GdMn4B4 (P42/nmc)

The starting structure is that of TmCo4B4 (P42/nmc), with Tm replaced by Gd, and Co replaced by Mn.

VASP relaxed the atoms and the lattice in PBE+U, with PBE PAW potentials (B, Mn_pv, Gd), a 520 eV cutoff, Gaussian smearing of 0.1 eV, U = 6 eV on Gd f and 5×5×4 k-points along the computed cell's own vectors. The spins are collinear and spin–orbit coupling is left out, so no moment has an orbital part. An atom's moment is the part within a sphere round it, so the atoms' moments needn't add up to the cell's. In a test, such moments on V to Ni lay typically 0.2 to 0.4 μB from measured ordered moments. In a test, a search of spin orders like the one below ended with antiparallel spins for three in four known antiferromagnets, and with parallel ones for seven in eight ferromagnets.

Computing times, on virtual CPUs of a shared server
Method | k-points | Work | Runs | Total CPU time
PBE+U (VASP) | 5×5×4 | 1 cell of 18 atoms, relaxed | 5 | 4 h
A total includes any relaxation, mostly from another method's geometry, and further runs for band edges, spin states, other properties or references, whose cells and meshes can differ.

The PBE+U formation energy is against the pure elements, each relaxed by the same method, and has no fitted corrections. In a test on known compounds, such values lay typically 0.05 eV per atom from measured enthalpies, and over 0.18 in one case of ten. It doesn't show whether the crystal is stable against other compounds.

The crystal is tetragonal (P42/nmc). Its 18-atom cell in JSON:
{"lattice_angstrom": [[5.102, 0.0, 0.0], [0.0, 5.102, 0.0], [0.0, 0.0, 7.1808]], "species": ["B", "B", "B", "B", "B", "B", "B", "B", "Mn", "Mn", "Mn", "Mn", "Mn", "Mn", "Mn", "Mn", "Gd", "Gd"], "fractional": [[0.8296, 0.5, 0.1545], [0.1704, 0.5, 0.1545], [0.0, 0.3296, 0.6545], [0.0, 0.6704, 0.6545], [0.6704, 0.0, 0.3455], [0.3296, 0.0, 0.3455], [0.5, 0.1704, 0.8455], [0.5, 0.8296, 0.8455], [0.2569, 0.5, 0.8651], [0.7431, 0.5, 0.8651], [0.0, 0.7569, 0.3651], [0.0, 0.2431, 0.3651], [0.2431, 0.0, 0.6349], [0.7569, 0.0, 0.6349], [0.5, 0.7431, 0.1349], [0.5, 0.2569, 0.1349], [0.0, 0.0, 0.0], [0.5, 0.5, 0.5]]}

Spin moments in μB, in the same order of atoms:
PBE+U: 0.07 0.07 0.07 0.07 0.07 0.07 0.07 0.07 −1.38 −1.38 −1.38 −1.38 −1.38 −1.38 −1.38 −1.38 6.88 6.88

Property | Method and value
Net spin moment of the 18-atom cell | PBE+U gives 3.66 μB
Formation energy | PBE+U gives −0.343 eV/atom
Volume | PBE+U gives 10.38 Å³ per atom

In PBE+U the state given has antiparallel spins that don't cancel, and no gap or one of under 0.1 eV. Its spins started with sizes of 4 μB on Mn and 7 μB on Gd. The crystal was first relaxed from a start with the spin of Gd opposed to those of the 3d metals, and two other patterns of signs were then tried at that geometry. The first state is the one given. The nearest other had parallel spins, with a net moment of 24.40 μB for this cell, and lay 5 meV per atom of Gd or Mn above it. So small a difference leaves the true order open. The relaxation kept the symmetry of the atoms and their starting spins. Any distortions of under 0.02 Å were then averaged out.